Relaxed structures from a DFT study of Y on Ba's site in BaTiO3 (P4mm)

They can include metastable forms and reference structures, such as a clean host or a free molecule. Learned potentials proposed many of the starting structures, and made any amorphous part.

A periodic cell (Ba11O36Ti12Y, charge +1), relaxed in r2SCAN:
60
Lattice="-3.972 -7.944 -4.1134 3.972 -7.944 4.1134 -7.944 3.972 4.1134" pbc="T T T"
Ti -5.893 -6.01 -2.162
O -1.972 -11.928 -2.017
O -3.959 -9.931 -1.954
O -5.951 -7.93 -1.952
O -1.981 -7.94 -1.96
O -3.961 -5.953 -1.967
O -7.958 -5.947 -2.023
O -1.968 -3.953 -2.022
Ba -3.98 -7.945 -0.009
Ba -7.959 -3.988 -0.04
Ba -3.96 -3.97 -0.026
O -1.882 -14.009 0.117
O -5.975 -9.948 0.138
O -1.983 -9.929 0.134
O -5.957 -5.957 0.121
O -1.979 -5.962 0.118
O -10.041 -5.864 0.115
O -5.96 -1.986 0.104
O -1.852 -1.855 0.108
Ti -9.986 -5.901 1.946
Ti -9.969 -2.042 1.947
Ti -5.978 -1.993 1.94
Ti -1.957 -1.954 1.944
Ti -1.989 -9.951 1.965
Ti -5.943 -9.904 1.966
Ti -2.014 -5.97 1.952
Ti -5.992 -5.942 1.952
O -1.97 -11.916 2.096
O -3.99 -9.956 2.121
O 0.028 -9.909 2.117
O -5.986 -7.97 2.126
O -1.99 -7.941 2.119
O -7.949 -5.952 2.082
O -3.967 -5.962 2.099
O 0.031 -5.979 2.116
O -5.954 -3.969 2.093
O -1.964 -3.952 2.076
O -7.942 -1.994 2.074
O -3.951 -1.969 2.061
O -5.984 0.022 2.112
O -6.07 -11.922 2.205
O -7.943 -10.045 2.201
O 2.099 -7.942 2.188
Ba -3.968 -3.96 4.016
Ba -7.964 -7.952 4.078
Ba -3.986 -7.951 4.082
Ba 0.006 -7.949 4.085
Ba -7.953 -3.969 4.088
Ba 0.01 -3.982 4.089
Ba -7.965 -0.001 4.07
Ba -3.984 0.009 4.079
O -6.055 -10.024 4.232
O -5.951 -5.939 4.223
O -2.001 -5.937 4.23
O -5.94 -1.997 4.225
Ti -5.984 -5.996 6.058
Ti -1.949 -5.983 6.064
Ti -5.994 -1.949 6.062
O -3.973 -5.855 6.29
Y -3.992 -3.995 7.677

A periodic cell (Ba25O78Ti26Y, charge +1), relaxed in r2SCAN:
130
Lattice="11.9159 3.972 0 0 11.9159 -4.1134 3.972 0 12.3402" pbc="T T T"
Ti 5.948 9.929 -2.151
Ti 1.934 9.976 -2.154
Ti 9.93 9.95 -2.151
Ti 9.967 13.945 -2.157
O 1.981 7.946 -2.032
O 5.966 7.933 -1.998
O 3.969 9.933 -2.033
O 7.962 9.921 -2.001
O 11.922 9.924 -1.998
O 1.983 11.915 -1.951
O 5.971 11.914 -2.003
O 9.946 11.925 -2.035
O 7.971 13.909 -2.039
O 11.923 13.907 -1.947
Ba 3.962 3.963 -0.012
Ba 7.954 3.971 -0.013
Ba 7.954 7.934 -0.021
Ba 11.916 7.933 -0.018
Ba 3.963 7.952 -0.033
Ba 3.974 11.916 -0.031
Ba 7.955 11.925 -0.04
Ba 11.914 11.916 -0.018
O 1.87 1.866 0.115
O 5.962 1.984 0.111
O 10.056 5.829 0.113
O 1.988 5.965 0.111
O 5.951 5.953 0.11
O 1.986 9.926 0.126
O 5.965 9.923 0.108
O 9.932 9.937 0.109
O 9.93 13.901 0.13
Ti 9.973 5.91 1.95
Ti 5.965 5.955 1.949
Ti 5.96 9.926 1.946
Ti 9.929 9.918 1.95
Ti 1.942 1.943 1.953
Ti 5.955 1.984 1.951
Ti 1.984 5.949 1.952
Ti 1.983 9.924 1.958
Ti 9.927 13.898 1.963
O 3.967 1.976 2.078
O 1.981 3.962 2.079
O 5.959 3.97 2.107
O 7.957 5.95 2.077
O 3.973 5.957 2.108
O 1.988 7.946 2.117
O 5.963 7.944 2.107
O 9.938 7.933 2.079
O 3.98 9.927 2.105
O 7.947 9.926 2.108
O 11.917 9.93 2.112
O 5.966 11.918 2.1
O 9.928 11.916 2.121
O 11.918 13.904 2.124
O 9.942 3.974 2.166
O 11.918 5.953 2.16
Ba 3.976 11.912 4.045
Ba 3.964 3.96 4.069
Ba 7.946 3.972 4.085
Ba 11.914 3.973 4.113
Ba 3.976 7.938 4.082
Ba 7.954 7.933 4.075
Ba 11.915 7.943 4.087
Ba 7.947 11.911 4.084
Ba 11.916 11.911 4.087
O 1.985 1.991 4.24
O 5.965 1.989 4.221
O 5.962 5.962 4.239
O 9.927 5.964 4.249
O 9.925 9.926 4.245
O 13.906 9.93 4.242
O 5.948 9.943 4.25
O 9.93 13.9 4.257
O 13.918 13.914 4.253
Ti 5.958 1.981 6.058
Ti 5.956 5.94 6.076
Ti 9.926 5.96 6.083
Ti 13.9 5.953 6.071
Ti 5.983 9.903 6.08
Ti 9.946 9.93 6.085
Ti 13.909 9.909 6.078
Ti 9.928 13.898 6.091
Ti 13.883 13.875 6.081
O 3.979 1.991 6.22
O 7.942 1.989 6.232
O 5.959 3.978 6.226
O 9.93 3.978 6.243
O 13.903 3.977 6.227
O 3.975 5.958 6.232
O 7.938 5.97 6.239
O 11.919 5.965 6.239
O 5.938 7.97 6.25
O 9.925 7.959 6.243
O 13.905 7.954 6.234
O 11.92 9.941 6.231
O 7.92 9.956 6.249
O 9.938 11.922 6.239
O 11.941 13.922 6.248
O 3.972 10.038 6.315
O 5.849 11.911 6.323
O 13.926 11.943 6.251
Y 3.968 11.907 7.701
Ba 3.974 3.97 8.207
Ba 7.941 3.969 8.206
Ba 11.916 3.97 8.208
Ba 11.918 7.944 8.212
Ba 3.974 7.953 8.21
Ba 7.936 7.953 8.216
Ba 7.936 11.912 8.218
Ba 11.923 11.919 8.219
O 9.942 9.931 8.347
O 5.832 10.051 8.347
O 14.04 14.033 8.345
O 5.945 1.967 8.367
O 5.958 5.948 8.354
O 13.923 5.942 8.366
O 9.93 5.958 8.363
O 13.909 9.92 8.351
Ti 5.976 2.006 10.198
Ti 5.946 5.982 10.192
Ti 9.908 5.953 10.201
Ti 13.88 5.979 10.197
O 7.945 5.949 10.342
O 3.979 1.871 10.432
O 7.927 1.958 10.361
O 5.939 3.939 10.359
O 9.923 3.963 10.35
O 14.016 3.968 10.431
O 11.946 5.929 10.357
O 13.929 7.913 10.359

A periodic cell (Ba11O36Ti12Y, charge +1), relaxed in HSE06:
60
Lattice="-3.972 -7.944 -4.1134 3.972 -7.944 4.1134 -7.944 3.972 4.1134" pbc="T T T"
Ti -5.889 -6.018 -2.179
O -1.971 -11.932 -2.01
O -1.98 -7.941 -1.951
O -3.959 -5.952 -1.951
O -7.961 -5.949 -2.019
O -1.971 -3.949 -2.016
O -3.953 -9.93 -1.939
O -5.952 -7.927 -1.938
Ba -7.948 -3.985 -0.055
Ba -3.983 -7.946 -0.017
Ba -3.975 -3.966 -0.038
O -1.881 -14.008 0.144
O -5.958 -5.959 0.149
O -1.979 -5.963 0.145
O -10.035 -5.866 0.139
O -5.961 -1.984 0.13
O -1.855 -1.86 0.133
O -5.975 -9.948 0.165
O -1.983 -9.929 0.161
Ti -1.993 -9.957 1.946
Ti -5.946 -9.9 1.949
Ti -2.026 -5.974 1.935
Ti -10.002 -5.9 1.928
Ti -6.008 -5.938 1.933
Ti -9.975 -2.05 1.927
Ti -5.987 -1.997 1.917
Ti -1.962 -1.954 1.924
O -1.968 -11.913 2.093
O -3.988 -9.955 2.127
O 0.032 -9.911 2.122
O -5.977 -7.971 2.132
O -1.99 -7.939 2.121
O -3.957 -5.959 2.104
O 0.043 -5.978 2.122
O -7.94 -5.948 2.087
O -5.947 -3.966 2.101
O -1.964 -3.948 2.074
O -7.939 -1.995 2.081
O -3.944 -1.966 2.065
O -5.979 0.024 2.117
O -6.062 -11.923 2.216
O -7.938 -10.038 2.21
O 2.094 -7.941 2.191
Ba -3.966 -3.959 4.005
Ba 0.004 -7.95 4.063
Ba -7.962 -7.949 4.057
Ba -3.979 -7.947 4.073
Ba -7.948 -3.971 4.074
Ba 0 -3.981 4.067
Ba -7.963 0 4.056
Ba -3.985 0.005 4.068
O -5.95 -5.942 4.245
O -5.939 -1.995 4.247
O -6.051 -10.022 4.256
O -1.999 -5.934 4.255
Ti -5.992 -6.002 6.037
Ti -1.947 -5.99 6.044
Ti -6.004 -1.945 6.041
O -3.972 -5.862 6.301
Y -3.999 -3.996 7.603

A periodic cell (Ba11O36Ti12Y, net moment 1 μB), relaxed in HSE06:
60
Lattice="-3.972 -7.944 -4.1134 3.972 -7.944 4.1134 -7.944 3.972 4.1134" pbc="T T T"
Ti -5.911 -5.99 -2.145
O -1.958 -11.935 -2
O -1.958 -7.967 -1.971
O -3.942 -9.958 -1.943
O -5.954 -8.04 -1.922
O -3.866 -5.949 -1.937
Ba -7.972 -3.966 -0.057
Ba -3.969 -7.942 -0.02
Ba -3.952 -3.95 -0.032
O -1.83 -14.057 0.103
O -5.967 -9.971 0.147
O -1.973 -9.915 0.135
O -5.962 -5.955 0.099
O -1.956 -5.965 0.13
O -10.028 -5.889 0.14
O -5.96 -1.976 0.116
O -1.876 -1.872 0.128
Ti -1.969 -9.963 1.939
Ti -5.938 -9.908 1.938
Ti -2.038 -5.954 1.934
Ti -10.021 -5.9 1.931
Ti -6.026 -5.936 1.913
Ti -9.998 -2.049 1.93
Ti -5.985 -1.991 1.915
Ti -1.966 -1.909 1.932
O -1.962 -11.833 2.096
O -4.006 -9.942 2.112
O 0.039 -9.891 2.111
O -5.982 -7.969 2.101
O -1.983 -7.922 2.126
O -7.912 -5.963 2.073
O -3.961 -5.967 2.079
O 0.053 -5.976 2.132
O -5.958 -3.985 2.079
O -1.966 -3.998 2.088
O -7.915 -2.002 2.083
O -3.981 -1.99 2.071
O -9.89 0.044 2.085
O -6.002 0.02 2.11
O -4.063 2.004 2.1
O -6.088 -11.91 2.22
O -7.933 -10.022 2.176
Ba -3.971 -3.958 3.991
Ba -7.962 -7.966 4.06
Ba -3.977 -7.954 4.053
Ba 0.016 -7.938 4.063
Ba -7.947 -3.963 4.078
Ba 0.008 -3.991 4.074
Ba -7.974 0.004 4.06
Ba -4.001 -0.007 4.06
O -6.04 -10.008 4.239
O -5.942 -5.947 4.224
O -2.019 -5.935 4.249
O -5.945 -1.99 4.249
Ti -5.974 -6.005 6.026
Ti -1.951 -5.987 6.049
Ti -6.01 -1.942 6.061
O -4 -5.84 6.31
O -5.853 -3.967 6.271
Y -4.042 -3.942 7.609

A periodic cell (Ba11O36Ti12Y, charge +1), relaxed in DD-RSH-CAM:
60
Lattice="-3.972 -7.944 -4.1134 3.972 -7.944 4.1134 -7.944 3.972 4.1134" pbc="T T T"
Ti -5.891 -6.018 -2.184
O -1.97 -11.936 -2.012
O -1.98 -7.944 -1.953
O -7.962 -5.95 -2.02
O -3.962 -5.952 -1.95
O -1.969 -3.952 -2.018
O -3.955 -9.929 -1.939
O -5.951 -7.929 -1.937
Ba -7.953 -3.984 -0.058
Ba -3.977 -7.944 -0.02
Ba -3.97 -3.967 -0.035
O -1.88 -14.004 0.149
O -10.037 -5.865 0.143
O -5.961 -1.982 0.137
O -1.852 -1.859 0.137
O -5.976 -9.946 0.179
O -1.983 -9.929 0.169
O -5.959 -5.959 0.158
O -1.978 -5.964 0.154
Ti -1.995 -9.955 1.943
Ti -2.023 -5.973 1.931
Ti -10.001 -5.901 1.922
Ti -6.003 -5.94 1.932
Ti -9.98 -2.053 1.922
Ti -5.986 -1.998 1.915
Ti -1.957 -1.951 1.918
Ti -5.947 -9.902 1.952
O -1.967 -11.915 2.094
O -3.99 -9.952 2.126
O 0.031 -9.91 2.121
O -5.979 -7.973 2.129
O -1.988 -7.94 2.122
O -3.96 -5.96 2.105
O 0.04 -5.979 2.12
O -7.943 -5.948 2.083
O -5.953 -3.968 2.096
O -1.963 -3.949 2.074
O -7.94 -1.995 2.078
O -3.945 -1.963 2.063
O -5.979 0.023 2.113
O -6.069 -11.925 2.213
O -7.94 -10.041 2.208
O 2.1 -7.944 2.191
Ba -3.964 -3.956 3.987
Ba -7.96 -7.949 4.061
Ba -3.978 -7.946 4.067
Ba 0.013 -7.945 4.066
Ba -7.953 -3.97 4.067
Ba 0.004 -3.977 4.063
Ba -7.962 0.002 4.06
Ba -3.984 0.008 4.06
O -6.05 -10.022 4.261
O -5.948 -5.94 4.258
O -2 -5.934 4.266
O -5.938 -1.998 4.261
Ti -5.995 -6.005 6.037
Ti -1.95 -5.99 6.043
Ti -6.004 -1.949 6.042
O -3.973 -5.856 6.302
Y -3.998 -3.992 7.597

A periodic cell (Ba11O36Ti12Y, net moment 1 μB), relaxed in DD-RSH-CAM:
60
Lattice="-3.972 -7.944 -4.1134 3.972 -7.944 4.1134 -7.944 3.972 4.1134" pbc="T T T"
Ti -5.914 -5.989 -2.152
O -1.961 -11.936 -1.997
O -3.938 -9.962 -1.953
O -1.955 -7.965 -1.981
O -5.957 -8.053 -1.93
O -3.852 -5.946 -1.947
Ba -7.968 -3.967 -0.062
Ba -3.971 -7.943 -0.033
Ba -3.953 -3.956 -0.039
O -1.837 -14.05 0.086
O -1.977 -9.907 0.144
O -5.962 -5.956 0.108
O -1.955 -5.968 0.146
O -10.021 -5.9 0.15
O -5.96 -1.974 0.123
O -1.885 -1.889 0.128
O -5.966 -9.973 0.166
Ti -1.978 -9.953 1.936
Ti -5.939 -9.903 1.946
Ti -2.036 -5.96 1.934
Ti -10.01 -5.903 1.927
Ti -6.017 -5.94 1.91
Ti -9.988 -2.056 1.921
Ti -5.982 -1.995 1.909
Ti -1.957 -1.924 1.923
O -1.963 -11.814 2.096
O -4.004 -9.936 2.112
O 0.039 -9.888 2.11
O -5.981 -7.966 2.1
O -1.983 -7.916 2.128
O -7.912 -5.962 2.071
O -3.964 -5.965 2.076
O 0.051 -5.973 2.135
O -5.957 -3.985 2.075
O -1.966 -4.001 2.089
O -7.91 -2.001 2.084
O -3.985 -1.995 2.069
O -9.89 0.048 2.084
O -6.003 0.02 2.107
O -4.082 2.006 2.101
O -6.091 -11.91 2.225
O -7.928 -10.023 2.181
Ba -3.976 -3.958 3.988
Ba -7.961 -7.96 4.059
Ba -3.978 -7.948 4.055
Ba 0.016 -7.937 4.067
Ba -7.942 -3.963 4.072
Ba 0.003 -3.986 4.074
Ba -7.97 -0.004 4.054
Ba -3.999 -0.014 4.054
O -6.024 -9.998 4.24
O -5.943 -5.945 4.234
O -2.025 -5.932 4.258
O -5.943 -1.991 4.269
Ti -5.982 -6.005 6.028
Ti -1.961 -5.989 6.05
Ti -6.013 -1.938 6.075
O -4.001 -5.839 6.317
O -5.852 -3.969 6.275
Y -4.045 -3.941 7.592
